Computed properties of FePTe3 (C2/m)

The starting structure is that of MnPS3 (C2/m), with S replaced by Te and Mn replaced by Fe.

The geometry is from rVV10 (420 eV cutoff) under symmetry constraints. Single-point runs followed with r2SCAN.

Computing times, on virtual CPUs of a shared Intel Xeon (Granite Rapids) server
Method | k-points | One run
rVV10 | 6×6×5 | 1.9 min on 2 CPUs
r2SCAN | 6×6×5 | 5 min on 1 CPU
One run is the wall time to compute the 10-atom cell from scratch, at fixed geometry with those k-points, plus any analysis of its bands, orbitals and charges, which differs between methods.

The density of states is a broadened average over interpolated bands, and can be 20% or more from the value at the Fermi level itself. The orbitals' densities at the program's own Fermi level add up to more than the rVV10 density of states. Two such values in three are over 10% too low, and some by half. The properties listed below are for a state with no moment on Fe. The formation energy's elemental references include orthorhombic P. The geometry comes from the rVV10 functional, which tends to make lattice constants too large, by up to about 3%.

data_FePTe3
_symmetry_space_group_name_H-M 'C2/m'
_symmetry_Int_Tables_number 12
_cell_length_a 6.826
_cell_length_b 11.878
_cell_length_c 6.702
_cell_angle_alpha 90
_cell_angle_beta 109.82
_cell_angle_gamma 90
loop_
_atom_site_label
_atom_site_fract_x
_atom_site_fract_y
_atom_site_fract_z
P1 0.0588 0 0.1752
Fe1 0 0.3337 0
Te1 0.2718 0.1941 0.236
Te2 0.6949 0 0.2391

Formation energy (eV/atom): rVV10 gives 0.042
Volume per atom (Å³): rVV10 gives 25.56
Density of states at E_F (states/eV per atom): rVV10 gives 0.58, r2SCAN gives 0.41

It has no band gap in rVV10, and the states at the Fermi level are mainly Fe d and Te p.

In rVV10 it is unstable against its elements.